Relaxed structures: Cu2MnSnS4

The amount of Mg in Cu2MnSnS4 was varied, by putting it in place of one Cu atom in cells of 32 and 16 atoms. In each cell the atoms and the lattice relaxed.

Mg substituting for Cu in Cu2MnSnS4 (I-42m), 12.5% Mg, spin-polarized, relaxed in PBE (VASP):
{"group": "I-4", "cell": {"a": 7.846, "c": 21.9}, "sites": [["Cu", "2a", 0, 0, 0], ["Cu", "2b", 0, 0, 0.5], ["Cu", "2c", 0, 0.5, 0.25], ["Cu", "4e", 0, 0, 0.2468], ["Cu", "4f", 0, 0.5, 0.5007], ["Mg", "2d", 0, 0.5, 0.75], ["Mn", "8g", 0.2462, 0.749, 0.1233], ["S", "8g", 0.0068, 0.7618, 0.6885], ["S", "8g", 0.0089, 0.2507, 0.4434], ["S", "8g", 0.0094, 0.2496, 0.9426], ["S", "8g", 0.0097, 0.7484, 0.192], ["Sn", "8g", 0.2428, 0.251, 0.1226]]}

Mg substituting for Cu in Cu2MnSnS4 (I-42m), 25% Mg, spin-polarized, relaxed in PBE (VASP):
16
Lattice="-2.7912 2.7906 -5.5147 2.7912 -2.7906 -5.5147 -5.591 -5.5897 0" pbc="T T T"
Cu -2.793 -0.002 -8.192
S -1.472 -1.49 -7.018
S -4.071 -4.197 -6.936
Mn -2.798 -2.757 -5.515
Sn -5.503 0.009 -5.517
Sn -0.083 -0.014 -5.517
Mn -2.788 2.753 -5.515
S -1.391 -4.061 -4.087
S 1.387 -1.524 -4.087
S -4.104 -1.472 -4.012
S -1.482 1.468 -4.012
Mg -2.798 -5.588 -2.764
Cu -5.589 -2.797 -2.829
Cu -2.793 -0.002 -2.767
S -1.324 -1.305 -1.503
S -4.316 -4.188 -1.421
